Relaxed structures: Mg3ZnSi2O8

Biaxial strain was applied to Mg3ZnSi2O8 in the (0001) plane. Positive strain is tensile. Indices refer to the conventional cell of the ordered crystal (R-3m). On the cubic axes of the simpler crystal in which Mg and Zn aren't told apart, (0001) is of the type {111}. The atoms and the rest of the lattice relaxed, so that the only stress is the imposed one.

Mg3ZnSi2O8 (R-3m), relaxed in PBE (VASP):
{"group": "R-3m", "cell": {"a": 5.803, "c": 14.037}, "sites": [["Mg", "9d", 0, 0.5, 0.5], ["O", "6c", 0, 0, 0.2551], ["O", "18h", 0.0194, 0.5097, 0.2509], ["Si", "6c", 0, 0, 0.3746], ["Zn", "3a", 0, 0, 0]]}

Mg3ZnSi2O8 (R-3m), +0.8% biaxial strain in the (0001) plane, relaxed in PBE (VASP):
{"group": "R-3m", "cell": {"a": 5.849, "c": 13.971}, "sites": [["Mg", "9d", 0, 0.5, 0.5], ["O", "6c", 0, 0, 0.2544], ["O", "18h", 0.0205, 0.5102, 0.2511], ["Si", "6c", 0, 0, 0.3746], ["Zn", "3a", 0, 0, 0]]}

Mg3ZnSi2O8 (R-3m), +1.6% biaxial strain in the (0001) plane, relaxed in PBE (VASP):
{"group": "R-3m", "cell": {"a": 5.896, "c": 13.906}, "sites": [["Mg", "9d", 0, 0.5, 0.5], ["O", "6c", 0, 0, 0.2537], ["O", "18h", 0.0216, 0.5108, 0.2514], ["Si", "6c", 0, 0, 0.3746], ["Zn", "3a", 0, 0, 0]]}

Mg3ZnSi2O8 (R-3m), +2.4% biaxial strain in the (0001) plane, relaxed in PBE (VASP):
{"group": "R-3m", "cell": {"a": 5.942, "c": 13.841}, "sites": [["Mg", "9d", 0, 0.5, 0.5], ["O", "6c", 0, 0, 0.253], ["O", "18h", 0.0227, 0.5114, 0.2516], ["Si", "6c", 0, 0, 0.3746], ["Zn", "3a", 0, 0, 0]]}

Mg3ZnSi2O8 (R-3m), +2.4% biaxial strain in the (0001) plane, other dimensions held, relaxed in PBE (VASP):
{"group": "R-3m", "cell": {"a": 5.942, "c": 14.037}, "sites": [["Mg", "9d", 0, 0.5, 0.5], ["O", "6c", 0, 0, 0.2541], ["O", "18h", 0.0226, 0.5113, 0.2516], ["Si", "6c", 0, 0, 0.3745], ["Zn", "3a", 0, 0, 0]]}
